Relaxed structures: Hf2GeSiO8

In Hf2GeSiO8, one Hf atom in 4 (site 2 of 2) was replaced by Zr, Nb or Ta. All runs used one cell of 24 atoms, in which the atoms and the lattice relaxed.

Zr substituting for Hf (site 2 of 2) in Hf2GeSiO8 (I-4), 1 in 4, relaxed in PBE (VASP):
24
Lattice="2.4126 -2.4127 5.2924 -2.4126 2.4127 5.2924 -4.8254 -4.8256 0" pbc="T T T"
O -3.612 -3.208 1.81
O -1.219 -1.61 1.823
Zr -2.413 -4.826 2.645
Si -4.825 -2.413 2.646
Si 0 -2.413 2.647
Hf -2.413 0 2.647
O -5.626 -3.634 3.468
O -0.797 -3.624 3.484
O -4.025 -1.192 3.468
O 0.797 -1.202 3.484
O -3.233 -3.746 4.442
O -1.599 -1.068 4.434
Hf -0.001 -4.824 5.292
Ge -2.407 -2.409 5.292
Ge 2.407 -2.416 5.292
Hf 0.001 -0.002 5.292
O -5.905 -3.236 6.144
O -1.068 -3.224 6.15
O -3.746 -1.589 6.144
O 1.068 -1.602 6.15
O -3.626 -4.031 7.102
O -1.194 -0.803 7.116
O -4.005 -3.493 9.734
O -0.814 -1.345 9.727

Nb substituting for Hf (site 2 of 2) in Hf2GeSiO8 (I-4), 1 in 4, spin-polarized, relaxed in PBE (VASP):
24
Lattice="2.4145 -2.4131 5.2248 -2.4145 2.4131 5.2248 -4.8252 -4.8224 0" pbc="T T T"
O -3.621 -3.205 1.747
O -1.221 -1.621 1.801
Si 0.001 -2.412 2.626
Hf -2.414 0.001 2.621
O -5.626 -3.617 3.439
O -4.026 -1.204 3.439
O -0.78 -3.635 3.46
O 0.782 -1.189 3.46
O -3.212 -3.766 4.329
O -1.616 -1.068 4.392
Ge -2.406 -7.218 5.227
Hf 0.002 -4.817 5.225
Ge -2.417 -2.429 5.227
Hf 0 -0.007 5.225
O -5.883 -3.201 6.097
O -1.065 -3.219 6.081
O -3.769 -1.62 6.097
O 1.067 -1.605 6.081
O -3.617 -4.028 6.971
O -1.191 -0.79 7.026
Si -2.412 -4.823 7.822
Nb -4.826 -2.41 7.829
O -4.026 -3.468 9.554
O -0.796 -1.344 9.617

Ta substituting for Hf (site 2 of 2) in Hf2GeSiO8 (I-4), 1 in 4, spin-polarized, relaxed in PBE (VASP):
24
Lattice="2.4166 -2.4141 5.2209 -2.4166 2.4141 5.2209 -4.8269 -4.8219 0" pbc="T T T"
O -3.624 -3.21 1.747
O -1.22 -1.62 1.799
Si 0.002 -2.413 2.623
Hf -2.415 0.002 2.619
O -5.63 -3.614 3.438
O -4.027 -1.205 3.438
O -0.781 -3.638 3.454
O 0.784 -1.187 3.454
O -3.211 -3.771 4.321
O -1.617 -1.067 4.389
Ge -2.405 -7.216 5.226
Hf 0.006 -4.818 5.22
Ge -2.419 -2.431 5.226
Hf -0.003 -0.007 5.22
O -5.882 -3.198 6.098
O -1.061 -3.222 6.077
O -3.775 -1.621 6.098
O 1.065 -1.603 6.077
O -3.617 -4.023 6.968
O -1.193 -0.791 7.02
Si -2.412 -4.823 7.816
Ta -4.829 -2.409 7.823
O -4.03 -3.462 9.542
O -0.796 -1.344 9.61
